Relaxed structures: ZnSnAs2

Films of ZnSnAs2 with (110) faces were cut to different thicknesses. Each has the bulk's composition, and bare surfaces. The in-plane lattice was held at the bulk's, and all atoms relaxed.

The (110) surface of ZnSnAs2 (I-42d), 4.1 Å film, relaxed in r2SCAN (VASP):
8
Lattice="7.1992 0.0043 0 -2.4269 6.7778 0 0 0 15.2784" pbc="T T F"
As 0.949 4.221 6.278
As 5.868 1.098 6.482
Sn 1.333 6.542 7.226
Zn -1.012 3.397 7.44
Zn 2.588 3.399 7.838
Sn -2.267 6.539 8.052
As 2.269 1.096 8.796
As 4.548 4.223 9

The (110) surface of ZnSnAs2 (I-42d), 4.1 Å film, relaxed in optB88-vdW (CP2K):
8
Lattice="7.3449 -0.0063 0 -2.486 6.9114 0 0 0 15.2784" pbc="T T F"
As 0.958 4.296 6.231
As 6.006 1.098 6.455
Sn 1.338 6.675 7.184
Zn -1.042 3.471 7.439
Zn 2.63 3.468 7.839
Sn -2.334 6.678 8.095
As 2.333 1.101 8.823
As 4.631 4.293 9.048

The (110) surface of ZnSnAs2 (I-42d), 6.2 Å film, relaxed in r2SCAN (VASP):
12
Lattice="7.1992 0.0043 0 -2.4269 6.7778 0 0 0 17.3449" pbc="T T F"
As 6.036 0.898 6.375
As 1.165 4.154 6.354
Zn -0.995 3.27 7.017
Sn 1.304 6.607 6.965
As 4.515 4.22 8.581
Sn 7.086 0.084 8.672
Zn 2.031 3.641 8.672
As 2.325 1.108 8.764
Zn 1.359 6.615 10.328
Sn -1.006 3.323 10.38
As 5.966 0.797 10.97
As 1.256 4.282 10.991

The (110) surface of ZnSnAs2 (I-42d), 6.2 Å film, relaxed in optB88-vdW (CP2K):
12
Lattice="7.3449 -0.0063 0 -2.486 6.9114 0 0 0 17.3449" pbc="T T F"
As 6.193 0.909 6.325
As 1.209 4.244 6.299
Sn 1.33 6.766 6.89
Zn -1.017 3.357 6.977
As 4.589 4.264 8.592
Sn 7.254 0.058 8.672
Zn 1.996 3.757 8.672
As 2.395 1.146 8.753
Zn 1.355 6.728 10.368
Sn -1.061 3.368 10.455
As 6.094 0.769 11.02
As 1.272 4.334 11.046

The (110) surface of ZnSnAs2 (I-42d), 8.3 Å film, relaxed in r2SCAN (VASP):
16
Lattice="7.1992 0.0043 0 -2.4269 6.7778 0 0 0 19.4114" pbc="T T F"
As 1.181 4.154 6.322
As 6.032 0.894 6.383
Zn -0.933 3.254 7.07
Sn 1.338 6.572 7.061
Zn 2.23 3.55 8.5
Sn 7.102 0.052 8.626
As 4.625 4.201 8.587
As 2.327 1.064 8.807
As 1.114 4.453 10.604
As 5.839 0.812 10.824
Sn 5.888 3.441 10.785
Zn 3.443 0.161 10.911
Zn -2.147 6.643 12.341
Sn 2.551 3.183 12.351
As 4.819 4.283 13.028
As 2.395 0.765 13.089

The (110) surface of ZnSnAs2 (I-42d), 8.3 Å film, relaxed in optB88-vdW (CP2K):
16
Lattice="7.3449 -0.0063 0 -2.486 6.9114 0 0 0 19.4114" pbc="T T F"
As 1.204 4.241 6.237
As 6.175 0.89 6.315
Zn -0.955 3.32 7.014
Sn 1.347 6.72 6.977
Zn 2.241 3.632 8.456
Sn 7.254 0.022 8.609
As 4.706 4.251 8.57
As 2.379 1.086 8.79
As 1.136 4.541 10.621
As 5.949 0.796 10.842
Sn 6.011 3.478 10.803
Zn 3.484 0.176 10.955
Sn 2.59 3.265 12.434
Zn -2.198 6.775 12.397
As 4.932 4.345 13.096
As 2.447 0.785 13.175

The (110) surface of ZnSnAs2 (I-42d), 10.3 Å film, relaxed in r2SCAN (VASP):
20
Lattice="7.1992 0.0043 0 -2.4269 6.7778 0 0 0 21.4779" pbc="T T F"
As 1.217 4.125 6.294
As 6.071 0.894 6.43
Sn 1.376 6.536 7.035
Zn -0.903 3.271 7.075
Zn 2.236 3.54 8.5
As 4.63 4.215 8.566
Sn 7.127 0.06 8.683
As 2.36 1.058 8.758
As 1.162 4.363 10.596
Zn 3.516 0.061 10.739
Sn 5.892 3.459 10.739
As 5.871 0.829 10.882
As 2.187 0.813 12.72
Sn 2.31 3.44 12.795
As 4.754 4.392 12.912
Zn 7.008 0.095 12.978
Zn -0.997 3.136 14.403
Sn 1.471 6.67 14.443
As 1.168 4.152 15.048
As 6.113 0.857 15.184

The (110) surface of ZnSnAs2 (I-42d), 10.3 Å film, relaxed in PBEsol (VASP):
20
Lattice="7.182 0 0 -2.4251 6.7601 0 0 0 21.4779" pbc="T T F"
As 1.213 4.114 6.288
As 6.067 0.886 6.453
Zn -0.885 3.252 7.109
Sn 1.377 6.515 7.083
Zn 2.211 3.549 8.487
As 4.604 4.189 8.562
Sn 7.114 0.051 8.709
As 2.358 1.08 8.786
As 1.158 4.357 10.576
Zn 3.511 0.056 10.739
Sn 5.871 3.449 10.739
As 5.851 0.819 10.902
As 2.158 0.796 12.692
Sn 2.307 3.426 12.769
As 4.747 4.392 12.916
Zn 6.967 0.1 12.991
Zn -0.982 3.115 14.369
Sn 1.467 6.644 14.395
As 1.168 4.131 15.025
As 6.098 0.849 15.19

The (110) surface of ZnSnAs2 (I-42d), 10.3 Å film, relaxed in optB88-vdW (CP2K):
20
Lattice="7.3449 -0.0063 0 -2.486 6.9114 0 0 0 21.4779" pbc="T T F"
As 1.238 4.224 6.163
As 6.226 0.884 6.351
Sn 1.391 6.689 6.928
Zn -0.925 3.339 6.974
Zn 2.243 3.64 8.407
As 4.718 4.267 8.522
Sn 7.29 0.031 8.661
As 2.418 1.095 8.714
As 1.189 4.448 10.579
Zn 3.572 0.068 10.739
Sn 6.017 3.509 10.739
As 5.989 0.826 10.899
As 2.215 0.807 12.764
Sn 2.375 3.492 12.817
As 4.865 4.476 12.956
Zn 7.106 0.106 13.071
Zn -1.025 3.196 14.504
Sn 1.462 6.79 14.55
As 1.214 4.205 15.127
As 6.217 0.855 15.315
